Relaxed structures: HfTiO4

Biaxial strain was applied to HfTiO4 in the (001) plane. Positive strain is tensile. The atoms and the rest of the lattice relaxed, so that the only stress is the imposed one.

HfTiO4 (I-4m2), relaxed in r2SCAN (GPAW):
{"group": "I-4m2", "cell": {"a": 3.899, "c": 10.076}, "sites": [["Hf", "2a", 0, 0, 0], ["O", "4e", 0, 0, 0.2131], ["O", "4f", 0, 0.5, 0.0541], ["Ti", "2c", 0, 0.5, 0.25]]}

HfTiO4 (I-4m2), +0.8% biaxial strain in the (001) plane, relaxed in LDA (VASP):
{"group": "I-4m2", "cell": {"a": 3.881, "c": 9.847}, "sites": [["Hf", "2a", 0, 0, 0], ["O", "4e", 0, 0, 0.2146], ["O", "4f", 0, 0.5, 0.0523], ["Ti", "2c", 0, 0.5, 0.25]]}

HfTiO4 (I-4m2), +0.8% biaxial strain in the (001) plane, relaxed in r2SCAN (GPAW):
{"group": "I-4m2", "cell": {"a": 3.93, "c": 9.974}, "sites": [["Hf", "2a", 0, 0, 0], ["O", "4e", 0, 0, 0.2143], ["O", "4f", 0, 0.5, 0.0527], ["Ti", "2c", 0, 0.5, 0.25]]}

HfTiO4 (I-4m2), +1.6% biaxial strain in the (001) plane, relaxed in LDA (VASP):
{"group": "I-4m2", "cell": {"a": 3.912, "c": 9.746}, "sites": [["Hf", "2a", 0, 0, 0], ["O", "4e", 0, 0, 0.2159], ["O", "4f", 0, 0.5, 0.0508], ["Ti", "2c", 0, 0.5, 0.25]]}

HfTiO4 (I-4m2), +1.6% biaxial strain in the (001) plane, relaxed in r2SCAN (GPAW):
{"group": "I-4m2", "cell": {"a": 3.961, "c": 9.878}, "sites": [["Hf", "2a", 0, 0, 0], ["O", "4e", 0, 0, 0.2155], ["O", "4f", 0, 0.5, 0.0514], ["Ti", "2c", 0, 0.5, 0.25]]}

HfTiO4 (I-4m2), +2.4% biaxial strain in the (001) plane, relaxed in LDA (VASP):
{"group": "I-4m2", "cell": {"a": 3.942, "c": 9.653}, "sites": [["Hf", "2a", 0, 0, 0], ["O", "4e", 0, 0, 0.2171], ["O", "4f", 0, 0.5, 0.0494], ["Ti", "2c", 0, 0.5, 0.25]]}

HfTiO4 (I-4m2), +2.4% biaxial strain in the (001) plane, relaxed in r2SCAN (GPAW):
{"group": "I-4m2", "cell": {"a": 3.992, "c": 9.788}, "sites": [["Hf", "2a", 0, 0, 0], ["O", "4e", 0, 0, 0.2165], ["O", "4f", 0, 0.5, 0.0502], ["Ti", "2c", 0, 0.5, 0.25]]}

HfTiO4 (I-4m2), +2.4% biaxial strain in the (001) plane, other dimensions held, relaxed in LDA (VASP):
{"group": "I-4m2", "cell": {"a": 3.942, "c": 9.954}, "sites": [["Hf", "2a", 0, 0, 0], ["O", "4e", 0, 0, 0.2128], ["O", "4f", 0, 0.5, 0.0529], ["Ti", "2c", 0, 0.5, 0.25]]}

HfTiO4 (I-4m2), +2.4% biaxial strain in the (001) plane, other dimensions held, relaxed in r2SCAN (GPAW):
{"group": "I-4m2", "cell": {"a": 3.992, "c": 10.076}, "sites": [["Hf", "2a", 0, 0, 0], ["O", "4e", 0, 0, 0.2127], ["O", "4f", 0, 0.5, 0.0534], ["Ti", "2c", 0, 0.5, 0.25]]}
